Relaxed structures: Ti3Ir

One point defect at a time was put into Ti3Ir: Ti vacancy (next to 8 Ti); Ir vacancy; B interstitial. The perfect cell has 32 atoms. Its lattice was held, and the atoms relaxed.

Ti3Ir (Fm-3m), relaxed in PBEsol:
{"group": "Fm-3m", "cell": {"a": 6.213}, "sites": [["Ir", "4b", 0, 0, 0.5], ["Ti", "4a", 0, 0, 0], ["Ti", "8c", 0.25, 0.25, 0.25]]}

Ti3Ir (Fm-3m), relaxed in r2SCAN+rVV10:
{"group": "Fm-3m", "cell": {"a": 6.246}, "sites": [["Ir", "4b", 0, 0, 0.5], ["Ti", "4a", 0, 0, 0], ["Ti", "8c", 0.25, 0.25, 0.25]]}

A neutral Ti vacancy (next to 8 Ti) in Ti3Ir (Fm-3m), 32-atom cell, relaxed in r2SCAN:
{"group": "Fm-3m", "cell": {"a": 12.527}, "sites": [["Ir", "8c", 0.25, 0.25, 0.25], ["Ir", "24e", 0, 0, 0.2549], ["Ti", "4b", 0, 0, 0.5], ["Ti", "24d", 0, 0.25, 0.25], ["Ti", "32f", 0.1188, 0.1188, 0.1188], ["Ti", "32f", 0.1264, 0.1264, 0.3736]]}

A neutral Ti vacancy (next to 8 Ti) in Ti3Ir (Fm-3m), 32-atom cell, relaxed in PBEsol:
{"group": "Fm-3m", "cell": {"a": 12.425}, "sites": [["Ir", "8c", 0.25, 0.25, 0.25], ["Ir", "24e", 0, 0, 0.255], ["Ti", "4b", 0, 0, 0.5], ["Ti", "24d", 0, 0.25, 0.25], ["Ti", "32f", 0.1192, 0.1192, 0.1192], ["Ti", "32f", 0.1266, 0.1266, 0.3734]]}

A neutral Ti vacancy (next to 8 Ti) in Ti3Ir (Fm-3m), 32-atom cell, relaxed in r2SCAN+rVV10:
{"group": "Fm-3m", "cell": {"a": 12.492}, "sites": [["Ir", "8c", 0.25, 0.25, 0.25], ["Ir", "24e", 0, 0, 0.255], ["Ti", "4b", 0, 0, 0.5], ["Ti", "24d", 0, 0.25, 0.25], ["Ti", "32f", 0.1187, 0.1187, 0.1187], ["Ti", "32f", 0.1265, 0.1265, 0.3735]]}

A neutral Ir vacancy in Ti3Ir (Fm-3m), 32-atom cell, relaxed in r2SCAN:
{"group": "Fm-3m", "cell": {"a": 12.527}, "sites": [["Ir", "4a", 0, 0, 0], ["Ir", "24d", 0, 0.25, 0.25], ["Ti", "8c", 0.25, 0.25, 0.25], ["Ti", "24e", 0, 0, 0.227], ["Ti", "32f", 0.1179, 0.1179, 0.3821], ["Ti", "32f", 0.1326, 0.1326, 0.1326]]}

A neutral Ir vacancy in Ti3Ir (Fm-3m), 32-atom cell, relaxed in PBEsol:
{"group": "Fm-3m", "cell": {"a": 12.425}, "sites": [["Ir", "4a", 0, 0, 0], ["Ir", "24d", 0, 0.25, 0.25], ["Ti", "8c", 0.25, 0.25, 0.25], ["Ti", "24e", 0, 0, 0.2344], ["Ti", "32f", 0.1185, 0.1185, 0.3815], ["Ti", "32f", 0.1297, 0.1297, 0.1297]]}

A neutral Ir vacancy in Ti3Ir (Fm-3m), 32-atom cell, relaxed in r2SCAN+rVV10:
{"group": "Fm-3m", "cell": {"a": 12.492}, "sites": [["Ir", "4a", 0, 0, 0], ["Ir", "24d", 0, 0.25, 0.25], ["Ti", "8c", 0.25, 0.25, 0.25], ["Ti", "24e", 0, 0, 0.2274], ["Ti", "32f", 0.1177, 0.1177, 0.3823], ["Ti", "32f", 0.1324, 0.1324, 0.1324]]}

A neutral B interstitial in Ti3Ir (Fm-3m), 32-atom cell, relaxed in r2SCAN:
{"group": "I4mm", "cell": {"a": 8.858, "c": 12.527}, "sites": [["B", "2a", 0, 0, 0.367], ["Ir", "2a", 0, 0, 0.2118], ["Ir", "2a", 0, 0, 0.7586], ["Ir", "4b", 0, 0.5, 0.253], ["Ir", "8c", 0.2494, 0.2494, 0.5033], ["Ti", "2a", 0, 0, 0.5263], ["Ti", "2a", 0, 0, 0.9921], ["Ti", "4b", 0, 0.5, 0.0017], ["Ti", "8c", 0.2466, 0.2466, 0.2527], ["Ti", "8d", 0, 0.2473, 0.3813], ["Ti", "8d", 0, 0.2545, 0.8773], ["Ti", "8d", 0, 0.2546, 0.6333], ["Ti", "8d", 0, 0.2574, 0.1203]]}

A neutral B interstitial in Ti3Ir (Fm-3m), 32-atom cell, relaxed in PBEsol:
{"group": "I4mm", "cell": {"a": 8.786, "c": 12.425}, "sites": [["B", "2a", 0, 0, 0.3682], ["Ir", "2a", 0, 0, 0.2126], ["Ir", "2a", 0, 0, 0.7583], ["Ir", "4b", 0, 0.5, 0.2528], ["Ir", "8c", 0.2494, 0.2494, 0.5032], ["Ti", "2a", 0, 0, 0.5285], ["Ti", "2a", 0, 0, 0.9922], ["Ti", "4b", 0, 0.5, 0.0015], ["Ti", "8c", 0.2467, 0.2467, 0.2528], ["Ti", "8d", 0, 0.2478, 0.3809], ["Ti", "8d", 0, 0.2538, 0.8772], ["Ti", "8d", 0, 0.2546, 0.6328], ["Ti", "8d", 0, 0.2576, 0.1205]]}

A neutral B interstitial in Ti3Ir (Fm-3m), 32-atom cell, relaxed in r2SCAN+rVV10:
{"group": "I4mm", "cell": {"a": 8.833, "c": 12.492}, "sites": [["B", "2a", 0, 0, 0.3673], ["Ir", "2a", 0, 0, 0.212], ["Ir", "2a", 0, 0, 0.7586], ["Ir", "4b", 0, 0.5, 0.253], ["Ir", "8c", 0.2494, 0.2494, 0.5033], ["Ti", "2a", 0, 0, 0.5268], ["Ti", "2a", 0, 0, 0.992], ["Ti", "4b", 0, 0.5, 0.0017], ["Ti", "8c", 0.2467, 0.2467, 0.2527], ["Ti", "8d", 0, 0.2475, 0.3811], ["Ti", "8d", 0, 0.2545, 0.8773], ["Ti", "8d", 0, 0.2546, 0.6331], ["Ti", "8d", 0, 0.2575, 0.1204]]}
